Relaxed structures: Zr3SiO8

In Zr3SiO8, one Zr atom in 6 (site 2 of 2) was replaced by Nb, Sb or Bi. All runs used one cell of 24 atoms, in which the atoms and the lattice relaxed.

Zr3SiO8 (Cmmm), relaxed in r2SCAN (VASP):
{"group": "Cmmm", "cell": {"a": 6.628, "b": 6.645, "c": 6.261}, "sites": [["O", "4i", 0, 0.3076, 0], ["O", "4j", 0, 0.2786, 0.5], ["O", "8o", 0.1828, 0, 0.2826], ["Si", "2d", 0, 0, 0.5], ["Zr", "2a", 0, 0, 0], ["Zr", "4l", 0, 0.5, 0.2613]]}

Zr3SiO8 (Cmmm), relaxed in optB88-vdW (SIESTA):
{"group": "Cmmm", "cell": {"a": 6.67, "b": 6.682, "c": 6.312}, "sites": [["O", "4i", 0, 0.3075, 0], ["O", "4j", 0, 0.2809, 0.5], ["O", "8o", 0.1838, 0, 0.2807], ["Si", "2d", 0, 0, 0.5], ["Zr", "2a", 0, 0, 0], ["Zr", "4l", 0, 0.5, 0.2608]]}

Nb substituting for Zr (site 2 of 2) in Zr3SiO8 (Cmmm), 1 in 6, spin-polarized, relaxed in r2SCAN (VASP):
{"group": "Immm", "cell": {"a": 6.603, "b": 6.611, "c": 12.522}, "sites": [["Nb", "2a", 0, 0, 0], ["O", "4g", 0, 0.3007, 0], ["O", "4h", 0, 0.3059, 0.5], ["O", "8l", 0, 0.2802, 0.2502], ["O", "8m", 0.1801, 0, 0.1405], ["O", "8m", 0.1832, 0, 0.3584], ["Si", "4i", 0, 0, 0.2494], ["Zr", "2c", 0, 0, 0.5], ["Zr", "4j", 0, 0.5, 0.1318], ["Zr", "4j", 0, 0.5, 0.3711]]}

Nb substituting for Zr (site 2 of 2) in Zr3SiO8 (Cmmm), 1 in 6, spin-polarized, relaxed in PBEsol (VASP):
{"group": "Immm", "cell": {"a": 6.592, "b": 6.608, "c": 12.466}, "sites": [["Nb", "2a", 0, 0, 0], ["O", "4g", 0, 0.3001, 0], ["O", "4h", 0, 0.3053, 0.5], ["O", "8l", 0, 0.2813, 0.2502], ["O", "8m", 0.1801, 0, 0.1393], ["O", "8m", 0.1838, 0, 0.3586], ["Si", "4i", 0, 0, 0.2496], ["Zr", "2c", 0, 0, 0.5], ["Zr", "4j", 0, 0.5, 0.1314], ["Zr", "4j", 0, 0.5, 0.3716]]}

Nb substituting for Zr (site 2 of 2) in Zr3SiO8 (Cmmm), 1 in 6, spin-polarized, relaxed in optB88-vdW (SIESTA):
{"group": "Immm", "cell": {"a": 6.647, "b": 6.654, "c": 12.614}, "sites": [["Nb", "2a", 0, 0, 0], ["O", "4g", 0, 0.301, 0], ["O", "4h", 0, 0.3056, 0.5], ["O", "8l", 0, 0.2825, 0.2503], ["O", "8m", 0.1808, 0, 0.1391], ["O", "8m", 0.1843, 0, 0.3593], ["Si", "4i", 0, 0, 0.2495], ["Zr", "2c", 0, 0, 0.5], ["Zr", "4j", 0, 0.5, 0.1315], ["Zr", "4j", 0, 0.5, 0.3714]]}

Sb substituting for Zr (site 2 of 2) in Zr3SiO8 (Cmmm), 1 in 6, spin-polarized, relaxed in r2SCAN (VASP):
{"group": "Immm", "cell": {"a": 6.639, "b": 6.646, "c": 12.535}, "sites": [["O", "4e", 0.1934, 0.5, 0.5], ["O", "4f", 0.1926, 0.5, 0], ["O", "8l", 0, 0.1828, 0.3587], ["O", "8l", 0, 0.1831, 0.1422], ["O", "8m", 0.2214, 0.5, 0.2497], ["Sb", "2a", 0, 0, 0], ["Si", "4i", 0, 0, 0.2513], ["Zr", "2c", 0, 0, 0.5], ["Zr", "4j", 0, 0.5, 0.13], ["Zr", "4j", 0, 0.5, 0.3682]]}

Sb substituting for Zr (site 2 of 2) in Zr3SiO8 (Cmmm), 1 in 6, spin-polarized, relaxed in PBEsol (VASP):
{"group": "Immm", "cell": {"a": 6.637, "b": 6.637, "c": 12.502}, "sites": [["O", "4e", 0.1926, 0.5, 0.5], ["O", "4f", 0.1928, 0.5, 0], ["O", "8l", 0, 0.1832, 0.3593], ["O", "8l", 0, 0.184, 0.1425], ["O", "8m", 0.2202, 0.5, 0.2497], ["Sb", "2a", 0, 0, 0], ["Si", "4i", 0, 0, 0.2516], ["Zr", "2c", 0, 0, 0.5], ["Zr", "4j", 0, 0.5, 0.1296], ["Zr", "4j", 0, 0.5, 0.3683]]}

Sb substituting for Zr (site 2 of 2) in Zr3SiO8 (Cmmm), 1 in 6, spin-polarized, relaxed in optB88-vdW (SIESTA):
{"group": "Immm", "cell": {"a": 6.688, "b": 6.69, "c": 12.725}, "sites": [["O", "4e", 0.1874, 0.5, 0.5], ["O", "4f", 0.1924, 0.5, 0], ["O", "8l", 0, 0.1831, 0.3603], ["O", "8l", 0, 0.1862, 0.1456], ["O", "8m", 0.2181, 0.5, 0.2495], ["Sb", "2a", 0, 0, 0], ["Si", "4i", 0, 0, 0.2527], ["Zr", "2c", 0, 0, 0.5], ["Zr", "4j", 0, 0.5, 0.1294], ["Zr", "4j", 0, 0.5, 0.3669]]}

Bi substituting for Zr (site 2 of 2) in Zr3SiO8 (Cmmm), 1 in 6, spin-polarized, relaxed in r2SCAN (VASP):
{"group": "Immm", "cell": {"a": 6.642, "b": 6.682, "c": 12.697}, "sites": [["Bi", "2a", 0, 0, 0], ["O", "4g", 0, 0.3187, 0], ["O", "4h", 0, 0.3081, 0.5], ["O", "8l", 0, 0.28, 0.2506], ["O", "8m", 0.1816, 0, 0.3602], ["O", "8m", 0.1874, 0, 0.1503], ["Si", "4i", 0, 0, 0.2539], ["Zr", "2c", 0, 0, 0.5], ["Zr", "4j", 0, 0.5, 0.1344], ["Zr", "4j", 0, 0.5, 0.3702]]}

Bi substituting for Zr (site 2 of 2) in Zr3SiO8 (Cmmm), 1 in 6, spin-polarized, relaxed in PBEsol (VASP):
{"group": "Immm", "cell": {"a": 6.632, "b": 6.677, "c": 12.658}, "sites": [["Bi", "2a", 0, 0, 0], ["O", "4g", 0, 0.3191, 0], ["O", "4h", 0, 0.3079, 0.5], ["O", "8l", 0, 0.2811, 0.2505], ["O", "8m", 0.182, 0, 0.3607], ["O", "8m", 0.1882, 0, 0.1503], ["Si", "4i", 0, 0, 0.2541], ["Zr", "2c", 0, 0, 0.5], ["Zr", "4j", 0, 0.5, 0.1343], ["Zr", "4j", 0, 0.5, 0.3706]]}

Bi substituting for Zr (site 2 of 2) in Zr3SiO8 (Cmmm), 1 in 6, spin-polarized, relaxed in optB88-vdW (SIESTA):
{"group": "Immm", "cell": {"a": 6.684, "b": 6.733, "c": 12.855}, "sites": [["Bi", "2a", 0, 0, 0], ["O", "4g", 0, 0.3228, 0], ["O", "4h", 0, 0.3082, 0.5], ["O", "8l", 0, 0.2825, 0.2507], ["O", "8m", 0.1822, 0, 0.3616], ["O", "8m", 0.1898, 0, 0.152], ["Si", "4i", 0, 0, 0.2549], ["Zr", "2c", 0, 0, 0.5], ["Zr", "4j", 0, 0.5, 0.1353], ["Zr", "4j", 0, 0.5, 0.3706]]}
